Relaxed structures: PdNi2Si4

In PdNi2Si4, every Ni atom was replaced by Co or Pt. Each began in the structure of PdNi2Si4, and the atoms and the lattice relaxed within its symmetry.

PdNi2Si4 (R-3m), relaxed in PBEsol (VASP):
{"group": "R-3m", "cell": {"a": 3.657, "c": 24.403}, "sites": [["Ni", "6c", 0, 0, 0.1028], ["Pd", "3a", 0, 0, 0], ["Si", "6c", 0, 0, 0.1971], ["Si", "6c", 0, 0, 0.3927]]}

PdCo2Si4 (R-3m), unstable to distortion according to a learned potential, relaxed in PBEsol (VASP):
{"group": "R-3m", "cell": {"a": 3.587, "c": 24.906}, "sites": [["Co", "6c", 0, 0, 0.1021], ["Pd", "3a", 0, 0, 0], ["Si", "6c", 0, 0, 0.1949], ["Si", "6c", 0, 0, 0.3931]]}

PdPt2Si4 (R-3m), relaxed in PBEsol (VASP):
{"group": "R-3m", "cell": {"a": 3.843, "c": 25.889}, "sites": [["Pd", "3a", 0, 0, 0], ["Pt", "6c", 0, 0, 0.1019], ["Si", "6c", 0, 0, 0.1965], ["Si", "6c", 0, 0, 0.3834]]}

PdPt2Si4 (R-3m), held on the lattice of PdNi2Si4, relaxed in r2SCAN (VASP):
{"group": "R-3m", "cell": {"a": 3.667, "c": 24.445}, "sites": [["Pd", "3a", 0, 0, 0], ["Pt", "6c", 0, 0, 0.1016], ["Si", "6c", 0, 0, 0.1961], ["Si", "6c", 0, 0, 0.3823]]}

PdPt2Si4 (R-3m), held on the lattice of PdNi2Si4, relaxed in PBEsol (VASP):
{"group": "R-3m", "cell": {"a": 3.657, "c": 24.402}, "sites": [["Pd", "3a", 0, 0, 0], ["Pt", "6c", 0, 0, 0.1013], ["Si", "6c", 0, 0, 0.1962], ["Si", "6c", 0, 0, 0.3817]]}
